Computed properties of SnMoNi6 (P21/m)

This crystal was derived from MoNi3 (Pmmn) by making a 2 + 2 superlattice of Mo and Sn (010) planes.

How was it computed?
The geometry is from PBEsol (VASP, 450 eV cutoff) under symmetry constraints. Values from the machine-learned potential PET-OMat-S follow a separate relaxation.

Computing times, on virtual CPUs of a shared server
Method | k-points | One run
PBEsol (VASP) | 7×7×3 | 3.4 min on 4 CPUs
PET-OMat-S | n/a | under 1 s on 1 CPU
One run is the wall time to compute the 16-atom cell from scratch, at fixed geometry with those k-points, plus any analysis of its bands, orbitals and charges, which differs between methods.

The density of states is a broadened average over interpolated bands, and can be 20% or more from the value at the Fermi level itself. The properties listed below are for a state with no moment on Ni.

Where are the atoms?
data_SnMoNi6
_symmetry_space_group_name_H-M 'P21/m'
_symmetry_Int_Tables_number 11
_cell_length_a 4.449
_cell_length_b 4.183
_cell_length_c 10.246
_cell_angle_alpha 90
_cell_angle_beta 90.33
_cell_angle_gamma 90
loop_
_atom_site_label
_atom_site_fract_x
_atom_site_fract_y
_atom_site_fract_z
Ni1 0.1637 0.75 0.0003
Ni2 0.1609 0.75 0.4985
Ni3 0.3362 0.25 0.6186
Ni4 0.3106 0.25 0.1335
Ni5 0.8373 0.25 0.2593
Ni6 0.1634 0.75 0.2578
Sn1 0.3348 0.25 0.873
Mo1 0.3392 0.25 0.3794

What is known of its stability?
At 0 K, PET-OMat-S finds no imaginary vibration in a supercell of 64 atoms.

What does the calculation predict?
Formation energy (eV/atom): PBEsol gives −0.163, PET-OMat-S gives −0.130
Volume per atom (Å³): PBEsol gives 11.92, PET-OMat-S gives 12.36
Bulk modulus (GPa): PET-OMat-S gives 190
Density of states within 0.4 eV of E_F (states/eV per atom): PBEsol gives 0.80

It has no band gap in PBEsol, and the states at the Fermi level are mainly Ni d.